Relaxed structures: CoCl2

The amount of Li in a sheet of CoCl2 was varied, by putting it in place of one Co atom in cells of 36, 21 and 12 atoms. In each cell the atoms and the in-plane lattice relaxed.

A sheet of CoCl2, spin-polarized, relaxed in PBEsol (GPAW):
3
Lattice="3.4311 0 0 -1.7155 2.9714 0 0 0 15.6832" pbc="T T F"
Cl 0 1.981 6.507
Co 0 0 7.842
Cl 1.716 0.99 9.176

Li substituting for Co in a sheet of CoCl2, 8.33% Li, spin-polarized, relaxed in PBEsol (GPAW):
36
Lattice="0 11.8715 0 -10.281 -5.9357 0 0 0 15.6832" pbc="T T F"
Cl -6.85 -3.955 6.49
Cl -8.568 -0.993 6.516
Cl -5.137 -0.988 6.516
Cl -1.775 -1.025 6.467
Cl -6.857 1.981 6.516
Cl -3.431 1.981 6.49
Cl 0 2.049 6.467
Cl -8.506 4.911 6.467
Cl -5.144 4.948 6.516
Cl -1.713 4.943 6.516
Cl -3.424 7.916 6.516
Cl 0 7.909 6.49
Co -8.596 -3.017 7.842
Co -5.141 -2.968 7.842
Co -6.854 0 7.842
Co -3.371 0 7.842
Li 0 0 7.842
Co -1.685 2.919 7.842
Co -8.596 3.017 7.842
Co -5.141 2.968 7.842
Co -6.91 5.936 7.842
Co -3.427 5.936 7.842
Co 0 5.936 7.842
Co -1.685 8.953 7.842
Cl -8.506 -4.911 9.217
Cl -6.857 -1.981 9.167
Cl -3.431 -1.981 9.193
Cl -8.568 0.993 9.167
Cl -5.137 0.988 9.167
Cl -1.775 1.025 9.217
Cl -6.85 3.955 9.193
Cl -3.424 3.955 9.167
Cl 0 3.962 9.193
Cl -5.144 6.924 9.167
Cl -1.713 6.928 9.167
Cl 0 9.822 9.217

Li substituting for Co in a sheet of CoCl2, 14.3% Li, spin-polarized, relaxed in PBEsol (GPAW):
21
Lattice="-8.5497 2.9617 0 1.7099 -8.8851 0 0 0 15.6832" pbc="T T F"
Cl -6.836 -3.898 6.435
Cl -1.756 -1.009 6.435
Cl -6.798 1.946 6.435
Cl -1.722 -6.916 6.504
Cl 0.011 -3.957 6.504
Cl -3.419 -3.936 6.504
Cl -5.13 -0.987 6.598
Co 0.049 -6.013 7.834
Co -3.522 -5.921 7.834
Co -5.183 -3.049 7.849
Co -1.657 -2.875 7.834
Co -3.318 -0.002 7.849
Li 0 0 7.842
Co -6.889 0.09 7.849
Cl -1.71 -4.936 9.086
Cl -0.042 -7.869 9.249
Cl -5.084 -4.914 9.249
Cl -6.851 -1.967 9.179
Cl -3.421 -1.988 9.179
Cl -0.004 -2.025 9.249
Cl -5.118 0.993 9.179
